Relaxed structures: RuCo4Cu9

The amount of Au in RuCo4Cu9 was varied, by putting it in place of one Cu atom (site 3 of 5) in cells of 42 and 14 atoms. In each cell the atoms and the lattice relaxed.

RuCo4Cu9 (P-6m2), spin-polarized, relaxed in HSE12s (doubtful):
{"group": "P-6m2", "cell": {"a": 2.584, "c": 30.503}, "sites": [["Co", "2g", 0, 0, 0.4276], ["Co", "2h", "1/3", "2/3", 0.2146], ["Cu", "1d", "1/3", "2/3", 0.5], ["Cu", "2g", 0, 0, 0.143], ["Cu", "2g", 0, 0, 0.2859], ["Cu", "2h", "1/3", "2/3", 0.0732], ["Cu", "2h", "1/3", "2/3", 0.356], ["Ru", "1a", 0, 0, 0]]}

Au substituting for Cu (site 3 of 5) in RuCo4Cu9 (P-6m2), 3.7% Au, spin-polarized, relaxed in PBEsol:
{"group": "P31m", "cell": {"a": 4.354, "c": 29.354}, "sites": [["Au", "1a", 0, 0, 0.9229], ["Co", "1a", 0, 0, 0.2191], ["Co", "1a", 0, 0, 0.7799], ["Co", "2b", "1/3", "2/3", 0.2191], ["Co", "2b", "1/3", "2/3", 0.7798], ["Co", "3c", 0, 0.3334, 0.4295], ["Co", "3c", 0, 0.3334, 0.5694], ["Cu", "1a", 0, 0, 0.0785], ["Cu", "1a", 0, 0, 0.3597], ["Cu", "1a", 0, 0, 0.4994], ["Cu", "1a", 0, 0, 0.6391], ["Cu", "2b", "1/3", "2/3", 0.0787], ["Cu", "2b", "1/3", "2/3", 0.3597], ["Cu", "2b", "1/3", "2/3", 0.4994], ["Cu", "2b", "1/3", "2/3", 0.6392], ["Cu", "2b", "1/3", "2/3", 0.9248], ["Cu", "3c", 0, 0.3332, 0.1493], ["Cu", "3c", 0, 0.3332, 0.7101], ["Cu", "3c", 0, 0.3334, 0.2888], ["Cu", "3c", 0, 0.3379, 0.8494], ["Ru", "3c", 0, 0.3359, 0.0036]]}

Au substituting for Cu (site 3 of 5) in RuCo4Cu9 (P-6m2), 3.7% Au, spin-polarized, relaxed in r2SCAN (doubtful):
{"group": "P31m", "cell": {"a": 4.379, "c": 29.74}, "sites": [["Au", "1a", 0, 0, 0.0769], ["Co", "1a", 0, 0, 0.2195], ["Co", "1a", 0, 0, 0.7816], ["Co", "2b", "1/3", "2/3", 0.2196], ["Co", "2b", "1/3", "2/3", 0.7816], ["Co", "3c", 0, 0.3335, 0.5711], ["Co", "3c", 0, 0.3335, 0.4301], ["Cu", "1a", 0, 0, 0.36], ["Cu", "1a", 0, 0, 0.5006], ["Cu", "1a", 0, 0, 0.6412], ["Cu", "1a", 0, 0, 0.9218], ["Cu", "2b", "1/3", "2/3", 0.0745], ["Cu", "2b", "1/3", "2/3", 0.36], ["Cu", "2b", "1/3", "2/3", 0.5006], ["Cu", "2b", "1/3", "2/3", 0.6412], ["Cu", "2b", "1/3", "2/3", 0.9217], ["Cu", "3c", 0, 0.3331, 0.8518], ["Cu", "3c", 0, 0.3333, 0.2898], ["Cu", "3c", 0, 0.3334, 0.7114], ["Cu", "3c", 0, 0.3384, 0.1496], ["Ru", "3c", 0, 0.3349, 0.9962]]}

Au substituting for Cu (site 3 of 5) in RuCo4Cu9 (P-6m2), 11.1% Au, spin-polarized, relaxed in PBEsol:
14
Lattice="2.555 0 0 -1.2775 2.2127 0 0 0 29.3839" pbc="T T T"
Ru 0 0 0.287
Cu 0 1.475 2.448
Cu 0 0 4.501
Co 0 1.475 6.523
Cu 0 0 8.546
Cu 0 1.475 10.6
Co 0 0 12.622
Cu 0 1.475 14.649
Co 0 0 16.675
Cu 0 1.475 18.698
Cu 0 0 20.752
Co 0 1.475 22.776
Cu 0 0 24.787
Au 0 1.475 27.129

Au substituting for Cu (site 3 of 5) in RuCo4Cu9 (P-6m2), 11.1% Au, spin-polarized, relaxed in r2SCAN (doubtful):
14
Lattice="2.5661 0 0 -1.283 2.2223 0 0 0 29.9351" pbc="T T T"
Ru 0 0 0.315
Cu 0 1.482 2.494
Cu 0 0 4.56
Co 0 1.482 6.628
Cu 0 0 8.699
Cu 0 1.482 10.771
Co 0 0 12.84
Cu 0 1.482 14.921
Co 0 0 17.001
Cu 0 1.482 19.071
Cu 0 0 21.142
Co 0 1.482 23.218
Cu 0 0 25.27
Au 0 1.482 27.65

Au substituting for Cu (site 3 of 5) in RuCo4Cu9 (P-6m2), 11.1% Au, spin-polarized, relaxed in HSE06 (doubtful):
14
Lattice="2.5999 0 0 -1.3 2.2516 0 0 0 30.4581" pbc="T T T"
Ru 0 0 0.262
Cu 0 1.501 2.454
Cu 0 0 4.563
Co 0 1.501 6.704
Cu 0 0 8.822
Cu 0 1.501 10.931
Co 0 0 13.043
Cu 0 1.501 15.191
Co 0 0 17.341
Cu 0 1.501 19.454
Cu 0 0 21.563
Co 0 1.501 23.677
Cu 0 0 25.801
Au 0 1.501 28.171

Au substituting for Cu (site 3 of 5) in RuCo4Cu9 (P-6m2), 11.1% Au, spin-polarized, relaxed in HSE12s (doubtful):
14
Lattice="2.6294 0 0 -1.3147 2.2771 0 0 0 30.9086" pbc="T T T"
Ru 0 0 0.237
Cu 0 1.518 2.457
Cu 0 0 4.566
Co 0 1.518 6.751
Cu 0 0 8.931
Cu 0 1.518 11.044
Co 0 0 13.222
Cu 0 1.518 15.422
Co 0 0 17.617
Cu 0 1.518 19.8
Cu 0 0 21.916
Co 0 1.518 24.084
Cu 0 0 26.252
Au 0 1.518 28.607
